Computed properties of RuNb4VN6 (P3m1)

RuNb4VN6 was built from TiNb4VN6 (P3m1; itself made from NbN by substitution) by replacing Ti by Ru.

The geometry is from PBEsol (VASP, 520 eV cutoff) under symmetry constraints. Values from the machine-learned potential MACE-MPA-0 follow a separate relaxation.

Computing times, on virtual CPUs of a shared server
Method | k-points | One run
PBEsol (VASP) | 13×13×2 | 2.2 min on 4 CPUs
r2SCAN (VASP) | 13×13×2 | 5.5 min on 4 CPUs
MACE-MPA-0 | n/a | under 1 s on 1 CPU
One run is the wall time to compute the 12-atom cell from scratch, at fixed geometry with those k-points, plus any analysis of its bands, orbitals and charges, which differs between methods.

A machine-learned potential finds that this structure, once disturbed, distorts and gains at least 35 meV per atom. The density of states is a broadened average over interpolated bands, and can be 20% or more from the value at the Fermi level itself.

data_RuNb4VN6
_symmetry_space_group_name_H-M 'P3m1'
_symmetry_Int_Tables_number 156
_cell_length_a 3.102
_cell_length_b 3.102
_cell_length_c 14.454
_cell_angle_alpha 90
_cell_angle_beta 90
_cell_angle_gamma 120
loop_
_atom_site_label
_atom_site_fract_x
_atom_site_fract_y
_atom_site_fract_z
N1 0 0 0.0035
N2 0.3333 0.6667 0.178
N3 0.6667 0.3333 0.333
N4 0 0 0.5062
N5 0.3333 0.6667 0.6603
N6 0.6667 0.3333 0.8297
Ru1 0.6667 0.3333 0.569
V1 0 0 0.2555
Nb1 0.6667 0.3333 0.0903
Nb2 0.3333 0.6667 0.415
Nb3 0 0 0.745
Nb4 0.3333 0.6667 0.9144

At 0 K, MACE-MPA-0 finds it unstable, with imaginary vibration at the zone centre (down to 60i cm⁻¹).

Method | Formation energy (eV/atom) | Volume per atom (Å³) | Density of states within 0.4 eV of E_F (states/eV per atom)
PBEsol | −0.905 | 10.04 | 0.54
MACE-MPA-0 | −0.674 | 10.71 | n/a

It has no band gap in PBEsol, and the states at the Fermi level are mainly Nb d and V d.